Relaxed structures: Li2FeCoP2

Biaxial strain was applied to Li2FeCoP2 in the (001) plane. Positive strain is tensile. The atoms and the rest of the lattice relaxed, so that the only stress is the imposed one.

Li2FeCoP2 (P-4m2), -1% biaxial strain in the (001) plane, relaxed in PBE (VASP):
{"group": "P-4m2", "cell": {"a": 3.637, "c": 5.871}, "sites": [["Co", "1c", 0.5, 0.5, 0.5], ["Fe", "1d", 0, 0, 0.5], ["Li", "2g", 0, 0.5, 0.1552], ["P", "2g", 0, 0.5, 0.7125]]}

Li2FeCoP2 (P-4m2), -0.5% biaxial strain in the (001) plane, relaxed in PBE (VASP):
{"group": "P-4m2", "cell": {"a": 3.655, "c": 5.853}, "sites": [["Co", "1c", 0.5, 0.5, 0.5], ["Fe", "1d", 0, 0, 0.5], ["Li", "2g", 0, 0.5, 0.1556], ["P", "2g", 0, 0.5, 0.7118]]}

Li2FeCoP2 (P-4m2), +0.5% biaxial strain in the (001) plane, relaxed in PBE (VASP):
{"group": "P-4m2", "cell": {"a": 3.692, "c": 5.819}, "sites": [["Co", "1c", 0.5, 0.5, 0.5], ["Fe", "1d", 0, 0, 0.5], ["Li", "2g", 0, 0.5, 0.1563], ["P", "2g", 0, 0.5, 0.7105]]}

Li2FeCoP2 (P-4m2), +1% biaxial strain in the (001) plane, relaxed in PBE (VASP):
{"group": "P-4m2", "cell": {"a": 3.71, "c": 5.802}, "sites": [["Co", "1c", 0.5, 0.5, 0.5], ["Fe", "1d", 0, 0, 0.5], ["Li", "2g", 0, 0.5, 0.1567], ["P", "2g", 0, 0.5, 0.7098]]}

Li2FeCoP2 (P-4m2), +1% biaxial strain in the (001) plane, other dimensions held, relaxed in PBE (VASP):
{"group": "P-4m2", "cell": {"a": 3.71, "c": 5.836}, "sites": [["Co", "1c", 0.5, 0.5, 0.5], ["Fe", "1d", 0, 0, 0.5], ["Li", "2g", 0, 0.5, 0.1567], ["P", "2g", 0, 0.5, 0.7089]]}
